Relaxed structures: InAlSe3

Hydrostatic pressure was applied to InAlSe3. The atoms and the lattice relaxed at each pressure.

InAlSe3 (R-3c), at 2 GPa, relaxed in PBE (VASP):
{"group": "R-3c", "cell": {"a": 6.745, "c": 17.363}, "sites": [["Al", "6b", 0, 0, 0], ["In", "6a", 0, 0, 0.25], ["Se", "18e", 0, 0.3822, 0.25]]}

InAlSe3 (R-3c), at 4 GPa, relaxed in PBE (VASP):
{"group": "R-3c", "cell": {"a": 6.699, "c": 17.096}, "sites": [["Al", "6b", 0, 0, 0], ["In", "6a", 0, 0, 0.25], ["Se", "18e", 0, 0.3831, 0.75]]}

InAlSe3 (R-3c), at 6 GPa, relaxed in PBE (VASP):
{"group": "R-3c", "cell": {"a": 6.654, "c": 16.877}, "sites": [["Al", "6b", 0, 0, 0], ["In", "6a", 0, 0, 0.25], ["Se", "18e", 0, 0.3841, 0.75]]}

InAlSe3 (R-3c), at 8 GPa, relaxed in PBE (VASP):
{"group": "R-3c", "cell": {"a": 6.618, "c": 16.672}, "sites": [["Al", "6b", 0, 0, 0], ["In", "6a", 0, 0, 0.25], ["Se", "18e", 0, 0.3847, 0.75]]}
